Tetragonal Hg3As2 from first principles

This crystal was derived from Cd3As2 (I41/acd) by replacing Cd by Hg.

We optimised the atoms and lattice with plane-wave r2SCAN in our DFT code, keeping the symmetry. For comparison we relaxed it with PBEsol (our DFT code) and the machine-learned potential PET-MAD-S 1.6.

Computing times, on virtual CPUs of a shared AMD EPYC server
Method | k-points | One run
r2SCAN (our DFT code) | 2×2×2 | 93 s on 16 CPUs
r2SCAN (GPAW) | 2×2×2 | not given
PBEsol (our DFT code) | 2×2×2 | 61 s on 16 CPUs
HSE06 (our DFT code) | 2×2×2 | 2.5 min on 16 CPUs
PET-MAD-S 1.6 | n/a | 1.1 s on 1 CPU
One run is the wall time to compute the 80-atom cell from scratch, at fixed geometry with those k-points, plus any analysis of its bands, orbitals and charges, which differs between methods. Semilocal runs correct the energies, forces and stresses of HSE06 (our DFT code) for a coarse k-mesh, and a single run's time leaves them out.

A machine-learned potential finds that this structure, once disturbed, distorts and gains at least 22 meV per atom.

Property | Method and value
Formation energy (eV/atom) | r2SCAN gives 0.111, PBEsol gives 0.133, PET-MAD-S 1.6 gives 0.133
Volume per atom (Å³) | r2SCAN gives 27.55, PBEsol gives 26.10, PET-MAD-S 1.6 gives 27.55
Highest TO phonon at Γ (cm⁻¹) | PBEsol gives 217, PET-MAD-S 1.6 gives 239

It has no band gap in r2SCAN. It has none in HSE06 either. The hybrid HISS in our DFT code has no result, as its electronic state failed the program's own checks.

At 0 K, PBEsol finds a vibration that is very soft or unstable. In r2SCAN it is unstable against its elements.

Tetragonal, I41/acd (No. 142, origin choice 1), with a = 12.929 Å, c = 26.369 Å
As 32g (0.2512, 0.0144, 0.0030), 16d (0, 0, 0.1178), 16e (1/4, 0.2391, 0.1250)
Hg 32g (0.1386, 0.0939, 0.1719), 32g (0.1083, 0.3986, 0.2017), 32g (0.1200, 0.3086, 0.0612)